PrMn4Fe3O12 (Im-3)

The starting structure is that of EuCu3Mn4O12 (Im-3), with Eu replaced by Pr, and Cu replaced by Fe.

Method
VASP relaxed the atoms and the lattice in PBE+U, with PBE PAW potentials (O, Mn_pv, Fe_pv, Pr_3), a 520 eV cutoff, Gaussian smearing of 0.05 eV, U = 3.9 eV on Mn d, U = 5.3 eV on Fe d and 4×4×4 k-points along the computed cell's own vectors. r2SCAN was run once at that geometry, with no U, from the same starting spins. The spins are collinear and spin–orbit coupling is left out, so no moment has an orbital part. An atom's moment is the part within a sphere round it, so the atoms' moments needn't add up to the cell's. In a test, such moments on V to Ni lay typically 0.2 to 0.4 μB from measured ordered moments. In a test, a search of spin orders like the one below ended with antiparallel spins for three in four known antiferromagnets, and with parallel ones for seven in eight ferromagnets.

Computing times, on virtual CPUs of a shared Intel Xeon server
Method | k-points | Work | Runs | Total CPU time
PBE+U (VASP) | 4×4×4 | 1 cell of 20 atoms, relaxed | 9 | 15 h
r2SCAN (VASP) | 4×4×4 | 1 cell of 20 atoms, fixed geometry | 1 | 17 min
A total includes any relaxation, mostly from another method's geometry, and further runs for band edges, spin states, other properties or references, whose cells and meshes can differ.

The 4f electrons of Pr are frozen in the core, as in Pr³⁺, so no computed moment includes theirs. By Hund's rules the free ion has 3.2 μB, from spin and orbit together, and a crystal's field can lower that. In a metal, r2SCAN tends to overstate moments. The PBE+U formation energy is against the pure elements, each relaxed by the same method but with no U on Mn or Fe. It includes the fitted corrections of Wang et al. (2021) that the Materials Project uses: −0.687 eV for each O, −1.668 eV for each Mn and −2.256 eV for each Fe. In a test on known compounds, such values lay typically 0.05 eV per atom from measured enthalpies, and over 0.18 in one case of ten. It doesn't show whether the crystal is stable against other compounds.

Results
Net spin moment of the 20-atom cell, without the 4f electrons of Pr: PBE+U gives 25.00 μB, r2SCAN gives 26.50 μB
Formation energy: PBE+U gives −2.008 eV/atom
Volume: PBE+U gives 10.69 Å³ per atom

In PBE+U the state given has parallel spins, and no gap or one of under 0.1 eV. Its spins started with sizes of 5 μB on Mn and 5 μB on Fe. The crystal was first relaxed from a start with parallel spins, and two other patterns of signs were then tried at that geometry. The first state is the one given. The nearest other had antiparallel spins that don't cancel, with a net moment of 1.00 μB for this cell, and lay 7 meV per atom of Fe or Mn above it. So small a difference leaves the true order open. The relaxation kept the symmetry of the atoms and their starting spins. Any distortions of under 0.02 Å were then averaged out. r2SCAN reached another spin state than PBE+U did.

Structure
The crystal is cubic (Im-3). Its 20-atom cell in extended XYZ format, in Å:
20
Lattice="-3.7672 3.7672 3.7672 3.7672 -3.7672 3.7672 3.7672 3.7672 -3.7672" pbc="T T T"
O 1.346 0 5.277
O 2.422 3.767 -1.51
O 2.257 1.346 0
O 5.277 1.346 0
O 2.422 3.767 1.51
O 1.346 0 2.257
O 0 2.257 1.346
O 1.51 2.422 3.767
O 0 5.277 1.346
O -1.51 2.422 3.767
O 3.767 1.51 2.422
O 3.767 -1.51 2.422
Mn 1.884 -1.884 1.884
Mn 1.884 1.884 -1.884
Mn 1.884 1.884 1.884
Mn -1.884 1.884 1.884
Fe 3.767 0 0
Fe 0 3.767 0
Fe 0 0 3.767
Pr 0 0 0

Spin moments in μB, without the 4f electrons of Pr, in the same order of atoms:
PBE+U: −0.10 −0.10 −0.10 −0.10 −0.10 −0.10 −0.10 −0.10 −0.10 −0.10 −0.10 −0.10 3.72 3.72 3.72 3.72 3.60 3.60 3.60 0.02
r2SCAN: 0.05 0.05 0.05 0.05 0.05 0.05 0.05 0.05 0.05 0.05 0.05 0.05 3.49 3.49 3.49 3.49 3.71 3.71 3.71 0.02